Relaxed structures: Nb5B2As

One point defect at a time was put into Nb5B2As: As vacancy; Nb vacancy (14-fold site); H interstitial. The perfect cell has 32 atoms. Its lattice was held, and the atoms relaxed.

Nb5B2As (Fmmm), relaxed in r2SCAN:
{"group": "Fmmm", "cell": {"a": 8.861, "b": 8.861, "c": 11.653}, "sites": [["As", "8f", 0.25, 0.25, 0.25], ["B", "8g", 0.1148, 0, 0], ["B", "8h", 0, 0.1152, 0.5], ["Nb", "8e", 0.25, 0.25, 0], ["Nb", "16m", 0, 0.1668, 0.1375], ["Nb", "16n", 0.1668, 0, 0.3626]]}

Nb5B2As (Fmmm), relaxed in PBEsol:
{"group": "Fmmm", "cell": {"a": 8.798, "b": 8.798, "c": 11.581}, "sites": [["As", "8f", 0.25, 0.25, 0.25], ["B", "8g", 0.1152, 0, 0], ["B", "8h", 0, 0.1155, 0.5], ["Nb", "8e", 0.25, 0.25, 0], ["Nb", "16m", 0, 0.167, 0.1375], ["Nb", "16n", 0.167, 0, 0.3625]]}

Nb5B2As (Fmmm), relaxed in r2SCAN+rVV10:
{"group": "Fmmm", "cell": {"a": 8.845, "b": 8.845, "c": 11.627}, "sites": [["As", "8f", 0.25, 0.25, 0.25], ["B", "8g", 0.1151, 0, 0], ["B", "8h", 0, 0.1154, 0.5], ["Nb", "8e", 0.25, 0.25, 0], ["Nb", "16m", 0, 0.1668, 0.1377], ["Nb", "16n", 0.1668, 0, 0.3624]]}

A neutral As vacancy in Nb5B2As (Fmmm), 32-atom cell, relaxed in r2SCAN:
{"group": "C222", "cell": {"a": 8.861, "b": 11.653, "c": 8.861}, "sites": [["As", "2b", 0, 0.5, 0], ["As", "2c", 0, 0.5, 0.5], ["As", "2d", 0, 0, 0.5], ["B", "4k", 0.25, 0.25, 0.1351], ["B", "4k", 0.25, 0.25, 0.3622], ["B", "8l", 0.1366, 0.2516, 0.7521], ["Nb", "4g", 0, 0.2555, 0], ["Nb", "4h", 0, 0.2492, 0.5], ["Nb", "8l", 0.0794, 0.1135, 0.2447], ["Nb", "8l", 0.0842, 0.3879, 0.2502], ["Nb", "8l", 0.2434, 0.1123, 0.9206], ["Nb", "8l", 0.2494, 0.113, 0.5835]]}

A neutral As vacancy in Nb5B2As (Fmmm), 32-atom cell, relaxed in PBEsol:
{"group": "C222", "cell": {"a": 8.798, "b": 11.581, "c": 8.798}, "sites": [["As", "2b", 0, 0.5, 0], ["As", "2c", 0, 0.5, 0.5], ["As", "2d", 0, 0, 0.5], ["B", "4k", 0.25, 0.25, 0.1351], ["B", "4k", 0.25, 0.25, 0.3623], ["B", "8l", 0.1365, 0.2515, 0.752], ["Nb", "4g", 0, 0.2551, 0], ["Nb", "4h", 0, 0.2493, 0.5], ["Nb", "8l", 0.0791, 0.1133, 0.2448], ["Nb", "8l", 0.084, 0.3879, 0.2501], ["Nb", "8l", 0.2437, 0.1122, 0.921], ["Nb", "8l", 0.2495, 0.1129, 0.5834]]}

A neutral Nb vacancy (14-fold site) in Nb5B2As (Fmmm), 32-atom cell, relaxed in r2SCAN:
{"group": "C2/m", "cell": {"a": 8.861, "b": 11.653, "c": 8.861, "beta": 90.0}, "sites": [["As", "4g", 0, 0.2552, 0], ["As", "4h", 0, 0.2469, 0.5], ["B", "4i", 0.1371, 0.5, 0.7507], ["B", "4i", 0.14, 0, 0.2529], ["B", "4i", 0.2465, 0.5, 0.1404], ["B", "4i", 0.2492, 0, 0.6373], ["Nb", "2b", 0, 0.5, 0], ["Nb", "2c", 0, 0, 0.5], ["Nb", "2d", 0, 0.5, 0.5], ["Nb", "8j", 0.0782, 0.133, 0.7579], ["Nb", "8j", 0.0825, 0.3625, 0.2516], ["Nb", "8j", 0.2425, 0.1331, 0.0769], ["Nb", "8j", 0.2485, 0.3625, 0.5828]]}

A neutral Nb vacancy (14-fold site) in Nb5B2As (Fmmm), 32-atom cell, relaxed in PBEsol:
{"group": "C2/m", "cell": {"a": 8.798, "b": 11.581, "c": 8.798, "beta": 90.0}, "sites": [["As", "4g", 0, 0.2556, 0], ["As", "4h", 0, 0.2468, 0.5], ["B", "4i", 0.1368, 0.5, 0.751], ["B", "4i", 0.1398, 0, 0.2535], ["B", "4i", 0.2459, 0.5, 0.1402], ["B", "4i", 0.249, 0, 0.6369], ["Nb", "2b", 0, 0.5, 0], ["Nb", "2c", 0, 0, 0.5], ["Nb", "2d", 0, 0.5, 0.5], ["Nb", "8j", 0.078, 0.1331, 0.7579], ["Nb", "8j", 0.0824, 0.3623, 0.2516], ["Nb", "8j", 0.2425, 0.1332, 0.0767], ["Nb", "8j", 0.2485, 0.3625, 0.5826]]}

A neutral H interstitial in Nb5B2As (Fmmm), 32-atom cell, relaxed in r2SCAN:
{"group": "Amm2", "cell": {"a": 8.861, "b": 8.861, "c": 11.653}, "sites": [["As", "8f", 0.2493, 0.2493, 0], ["B", "4c", 0.1141, 0, 0.7508], ["B", "4c", 0.3845, 0, 0.2497], ["B", "4d", 0, 0.1159, 0.2499], ["B", "4e", 0.5, 0.1146, 0.7495], ["H", "2b", 0.5, 0, 0.5], ["Nb", "4c", 0.1652, 0, 0.3877], ["Nb", "4c", 0.1664, 0, 0.1126], ["Nb", "4c", 0.3312, 0, 0.6135], ["Nb", "4c", 0.3335, 0, 0.8874], ["Nb", "4d", 0, 0.1664, 0.6126], ["Nb", "4d", 0, 0.167, 0.8877], ["Nb", "4e", 0.5, 0.1657, 0.1122], ["Nb", "4e", 0.5, 0.1688, 0.3862], ["Nb", "8f", 0.25, 0.25, 0.25]]}

A neutral H interstitial in Nb5B2As (Fmmm), 32-atom cell, relaxed in PBEsol:
{"group": "Amm2", "cell": {"a": 8.798, "b": 8.798, "c": 11.581}, "sites": [["As", "8f", 0.2492, 0.2493, 0], ["B", "4c", 0.1144, 0, 0.7507], ["B", "4c", 0.3842, 0, 0.2497], ["B", "4d", 0, 0.1161, 0.25], ["B", "4e", 0.5, 0.1148, 0.7496], ["H", "2b", 0.5, 0, 0.5], ["Nb", "4c", 0.1655, 0, 0.3878], ["Nb", "4c", 0.1666, 0, 0.1125], ["Nb", "4c", 0.331, 0, 0.6134], ["Nb", "4c", 0.3333, 0, 0.8876], ["Nb", "4d", 0, 0.1666, 0.6125], ["Nb", "4d", 0, 0.1671, 0.8878], ["Nb", "4e", 0.5, 0.1659, 0.112], ["Nb", "4e", 0.5, 0.1689, 0.3863], ["Nb", "8f", 0.2499, 0.25, 0.25]]}

A neutral H interstitial in Nb5B2As (Fmmm), 32-atom cell, relaxed in r2SCAN+rVV10:
{"group": "Amm2", "cell": {"a": 8.845, "b": 8.845, "c": 11.627}, "sites": [["As", "8f", 0.2493, 0.2493, 0], ["B", "4c", 0.1143, 0, 0.7508], ["B", "4c", 0.3842, 0, 0.2497], ["B", "4d", 0, 0.1161, 0.2499], ["B", "4e", 0.5, 0.1148, 0.7495], ["H", "2b", 0.5, 0, 0.5], ["Nb", "4c", 0.1652, 0, 0.3879], ["Nb", "4c", 0.1664, 0, 0.1124], ["Nb", "4c", 0.3311, 0, 0.6134], ["Nb", "4c", 0.3335, 0, 0.8876], ["Nb", "4d", 0, 0.1664, 0.6124], ["Nb", "4d", 0, 0.1669, 0.8879], ["Nb", "4e", 0.5, 0.1657, 0.112], ["Nb", "4e", 0.5, 0.1688, 0.3864], ["Nb", "8f", 0.25, 0.25, 0.25]]}
